Orthorhombic Hf2VWSi4 from first principles

This crystal was modelled from Hf2TiMoSi4 (Pmm2; itself made from TiSi by substitution) by replacing Ti by V, then replacing Mo by W.

Method
We optimised the atoms and lattice with plane-wave PBE in VASP, keeping the symmetry. We then ran r2SCAN (GPAW) on the result.

Computing times, on virtual CPUs of a shared server
Method | k-points | One run
PBE (VASP) | 10×5×8 | not given
r2SCAN (GPAW) | 10×5×8 | 3.9 min on 8 CPUs
One run is the wall time to compute the 8-atom cell from scratch, at fixed geometry with those k-points, plus any analysis of its bands, orbitals and charges, which differs between methods.

A machine-learned potential finds that this structure, once disturbed, distorts and gains at least 197 meV per atom. The density of states is a broadened average over interpolated bands, and can be 20% or more from the value at the Fermi level itself.

Structure
The crystal is orthorhombic (Pmmm). Its primitive cell in POSCAR format:
Hf2VWSi4
1.0
3.647 0 0
0 7.4967 0
0 0 4.5732
Si V W Hf
4 1 1 2
Direct
0 0.7709 0.5508
0 0.2291 0.5508
0.5 0.237 0.0508
0.5 0.763 0.0508
0.5 0 0.5508
0 0 0.0508
0 0.5 0.0508
0.5 0.5 0.5508

Properties
Property | PBE | r2SCAN
Formation energy (eV/atom) | −0.202 | n/a
Volume per atom (Å³) | 15.63 | n/a
Density of states at E_F (states/eV per atom) | 0.71 | 0.64

It has no band gap in PBE, and the states at the Fermi level are mainly V d and Hf d. The machine-learned potential PET-MAD-S 1.6 has no result, as it relaxes the crystal to another structure.